Relaxed structures: Li3SbO4

Films of Li3SbO4 were cut with (010) or (110) faces. Each has the bulk's composition, and bare surfaces. The in-plane lattice was held at the bulk's, and all atoms relaxed.

Li3SbO4 (P2/c), relaxed in LDA (SIESTA):
{"group": "P2/c", "cell": {"a": 5.086, "b": 6.045, "c": 5.12, "beta": 108.68}, "sites": [["Li", "2e", 0, 0.0793, 0.25], ["Li", "2e", 0, 0.35, 0.75], ["Li", "2f", 0.5, 0.1134, 0.75], ["O", "4g", 0.2517, 0.133, 0.0176], ["O", "4g", 0.2686, 0.3949, 0.5061], ["Sb", "2f", 0.5, 0.3529, 0.25]]}

The (010) surface of Li3SbO4 (P2/c), 12.2 Å film, relaxed in HSE06 (VASP):
32
Lattice="5.1089 0.005 0 -1.6233 4.852 0 0 0 23.9228" pbc="T T F"
O 4.506 1.408 6.47
O 1.534 3.451 6.47
Li 1.277 0.001 6.928
Sb 3.02 2.43 6.929
O 2.172 1.188 8.116
Li 0.466 2.427 8.139
O 3.868 3.672 8.116
Li 3.832 0.004 8.338
Li 1.277 0.001 9.451
Li 3.02 2.43 9.716
O -0.326 1.249 9.772
O 1.257 3.606 9.772
Li 3.832 0.004 11.013
Sb 0.466 2.427 11.075
O 2.138 1.351 11.339
O 3.902 3.508 11.339
O -0.417 1.349 12.584
O 1.348 3.506 12.584
Sb 3.02 2.43 12.848
Li 1.277 0.001 12.909
O 2.228 1.251 14.151
Li 0.466 2.427 14.207
O 3.812 3.608 14.151
Li 3.832 0.004 14.472
Li 1.277 0.001 15.585
O -0.383 1.185 15.807
Li 3.02 2.43 15.784
O 1.314 3.669 15.807
Li 3.832 0.004 16.995
Sb 0.466 2.427 16.994
O 1.952 1.406 17.453
O -1.021 3.449 17.453

The (010) surface of Li3SbO4 (P2/c), 12.2 Å film, relaxed in PBEsol (VASP):
32
Lattice="5.1248 0.0009 0 -1.6323 4.8565 0 0 0 23.9228" pbc="T T F"
O 4.534 1.391 6.478
O 1.521 3.467 6.478
Li 1.281 0 6.9
Sb 3.027 2.429 6.918
O 2.169 1.179 8.117
Li 0.465 2.428 8.13
O 3.886 3.678 8.117
Li 3.844 0.001 8.323
Li 1.281 0 9.457
Li 3.027 2.429 9.706
O -0.337 1.243 9.756
O 1.267 3.614 9.756
Li 3.844 0.001 11.027
Sb 0.465 2.428 11.069
O 2.146 1.332 11.332
O 3.909 3.526 11.332
O -0.417 1.332 12.59
O 1.347 3.525 12.59
Li 1.281 0 12.896
Sb 3.027 2.429 12.853
O 2.225 1.244 14.167
Li 0.465 2.428 14.217
O 3.83 3.614 14.167
Li 3.844 0.001 14.466
Li 1.281 0 15.6
O -0.394 1.179 15.806
Li 3.027 2.429 15.793
O 1.324 3.678 15.806
Li 3.844 0.001 17.023
Sb 0.465 2.428 17.005
O 1.971 1.39 17.445
O -1.041 3.467 17.445

The (010) surface of Li3SbO4 (P2/c), 12.2 Å film, relaxed in r2SCAN (VASP):
32
Lattice="5.1043 0.0124 0 -1.6149 4.8367 0 0 0 23.9228" pbc="T T F"
O 4.521 1.39 6.498
O 1.521 3.465 6.498
Li 1.276 0.003 6.904
Sb 3.021 2.428 6.923
O 2.166 1.187 8.115
Li 0.469 2.421 8.142
O 3.876 3.668 8.115
Li 3.828 0.009 8.33
Li 1.276 0.003 9.44
Li 3.021 2.428 9.71
O -0.329 1.244 9.763
O 1.267 3.599 9.763
Li 3.828 0.009 11.024
Sb 0.469 2.421 11.07
O 2.143 1.34 11.337
O 3.898 3.515 11.337
O -0.409 1.334 12.586
O 1.346 3.509 12.586
Li 1.276 0.003 12.899
Sb 3.021 2.428 12.852
O 2.223 1.25 14.159
Li 0.469 2.421 14.213
O 3.819 3.606 14.159
Li 3.828 0.009 14.483
Li 1.276 0.003 15.593
O -0.387 1.181 15.808
Li 3.021 2.428 15.78
O 1.324 3.662 15.808
Li 3.828 0.009 17.019
Sb 0.469 2.421 17
O 1.969 1.384 17.425
O -1.032 3.459 17.425

The (010) surface of Li3SbO4 (P2/c), 12.2 Å film, relaxed in LDA (SIESTA):
32
Lattice="5.119 0.0027 0 -1.6287 4.8173 0 0 0 23.9228" pbc="T T F"
O 4.543 1.354 6.561
O 1.506 3.468 6.561
Li 1.28 0.001 6.955
Sb 3.025 2.411 6.96
O 2.154 1.165 8.173
Li 0.465 2.409 8.164
O -1.223 3.654 8.173
Li 3.839 0.002 8.318
Li 1.28 0.001 9.519
O -0.352 1.222 9.746
Li 3.025 2.411 9.72
O 1.283 3.597 9.746
Li 3.839 0.002 11.023
Sb 0.465 2.409 11.059
O 2.152 1.294 11.324
O 3.898 3.527 11.324
O -0.407 1.293 12.599
O 1.338 3.526 12.599
Li 1.28 0.001 12.9
Sb 3.025 2.411 12.863
O 2.207 1.223 14.176
Li 0.465 2.409 14.203
O 3.843 3.598 14.176
Li 3.839 0.002 14.404
Li 1.28 0.001 15.604
O 4.713 1.166 15.75
Li 3.025 2.411 15.759
O 1.336 3.655 15.75
Li 3.839 0.002 16.968
Sb 0.465 2.409 16.963
O 1.984 1.352 17.362
O -1.053 3.466 17.362

The (110) surface of Li3SbO4 (P2/c), 7.6 Å film, relaxed in HSE06 (VASP):
32
Lattice="5.1089 0.0031 0 -1.6233 7.779 0 0 0 19.7667" pbc="T T F"
Li 3.571 4.646 6.585
O -0.082 7.245 6.631
Li 2.339 1.389 6.752
Li 1.146 3.475 6.916
O 2.506 6.205 6.988
O 2.85 3.105 7.143
O 0.538 1.789 7.531
Sb 5.081 0.017 7.665
O 0.003 4.685 7.724
Li 4.33 2.964 8.212
Sb 0.881 6.315 8.169
O 3.302 0.433 8.362
Li 2.244 2.215 8.899
Li 3.513 4.979 9.076
O -0.782 6.945 9.185
O 1.806 5.742 9.744
O 3.533 3.341 10.022
O 1.013 2.134 10.582
Li 1.826 4.103 10.691
Li 3.095 6.867 10.868
O 3.66 0.871 11.405
Sb 4.458 2.768 11.598
Li 1.009 6.119 11.555
O 0.228 4.395 12.043
Sb 1.882 1.286 12.102
O -0.308 7.29 12.236
O 2.489 5.978 12.623
O 2.833 2.877 12.779
Li -0.916 5.605 12.851
Li 3 7.693 13.015
O 0.313 1.834 13.136
Li 1.768 4.436 13.182

The (110) surface of Li3SbO4 (P2/c), 7.6 Å film, relaxed in PBEsol (VASP):
32
Lattice="5.1248 0.0005 0 -1.6323 7.7877 0 0 0 19.7667" pbc="T T F"
Li 3.633 4.66 6.554
O -0.056 7.243 6.6
Li 2.394 1.385 6.736
Li 1.194 3.506 6.898
O 2.538 6.19 6.985
O 2.904 3.114 7.126
O 0.61 1.81 7.535
Sb -0.001 0.025 7.647
O 0.02 4.677 7.729
Li 4.377 2.952 8.231
Sb 0.902 6.324 8.178
O 3.333 0.458 8.356
Li 2.244 2.206 8.902
Li 3.518 4.984 9.041
O -0.772 6.962 9.196
O 1.828 5.755 9.772
O 3.523 3.334 9.995
O 0.999 2.126 10.571
Li 1.833 4.105 10.725
Li 3.107 6.883 10.865
O 3.651 0.843 11.41
Li 0.974 6.137 11.536
Sb 4.449 2.765 11.589
O 0.206 4.411 12.038
Sb 1.859 1.276 12.119
O -0.384 7.278 12.231
O 2.447 5.976 12.64
O 2.813 2.899 12.782
Li -0.968 5.583 12.869
Li 2.957 7.704 13.031
O 0.282 1.845 13.166
Li 1.719 4.429 13.212

The (110) surface of Li3SbO4 (P2/c), 7.6 Å film, relaxed in r2SCAN (VASP):
32
Lattice="5.1043 0.0077 0 -1.6149 7.7695 0 0 0 19.7667" pbc="T T F"
Li 3.62 4.671 6.561
O -0.058 7.243 6.633
Li 2.373 1.399 6.756
Li 1.179 3.499 6.898
O 2.533 6.199 7.019
O 2.89 3.124 7.125
O 0.59 1.814 7.551
Sb 5.092 0.047 7.67
O 0.027 4.685 7.739
Li 4.361 2.976 8.223
Sb 0.898 6.321 8.191
O 3.309 0.467 8.37
Li 2.234 2.224 8.891
Li 3.502 4.978 9.043
O -0.768 6.955 9.201
O 1.817 5.744 9.772
O 3.525 3.334 9.995
O 1.006 2.115 10.566
Li 1.84 4.1 10.724
Li 3.108 6.854 10.875
O 3.649 0.842 11.397
Li 0.982 6.102 11.544
Sb 4.444 2.757 11.575
O 0.211 4.385 12.028
Sb 1.866 1.261 12.096
O -0.352 7.256 12.216
O 2.452 5.955 12.642
O 2.809 2.879 12.748
Li -0.941 5.571 12.869
Li 2.969 7.679 13.01
O 0.296 1.827 13.134
Li 1.722 4.407 13.206

The (110) surface of Li3SbO4 (P2/c), 7.6 Å film, relaxed in LDA (SIESTA):
32
Lattice="5.119 0.0017 0 -1.6287 7.7305 0 0 0 19.7667" pbc="T T F"
Li 3.67 4.668 6.537
O -0.037 7.221 6.618
Li 2.43 1.404 6.756
Li 1.217 3.542 6.894
O 2.561 6.153 7.024
O 2.922 3.146 7.177
O 0.661 1.86 7.571
Sb 0.01 0.077 7.681
O 0.008 4.648 7.734
Sb 0.907 6.286 8.216
Li 4.401 2.939 8.271
O 3.325 0.515 8.386
Li 2.231 2.231 8.911
Li 3.471 4.932 8.964
O -0.773 6.928 9.243
O 1.851 5.708 9.801
O 3.497 3.316 9.965
O 1.001 2.094 10.524
Li 1.876 4.092 10.803
Li 3.116 6.793 10.856
O 3.651 0.779 11.38
Li 0.946 6.085 11.495
Sb 4.44 2.738 11.55
O 0.22 4.374 12.032
Sb 1.846 1.215 12.086
O -0.433 7.163 12.196
O 2.426 5.878 12.589
O 2.786 2.871 12.743
Li -0.989 5.48 12.872
Li 2.917 7.62 13.011
O 0.265 1.801 13.149
Li 1.677 4.356 13.23
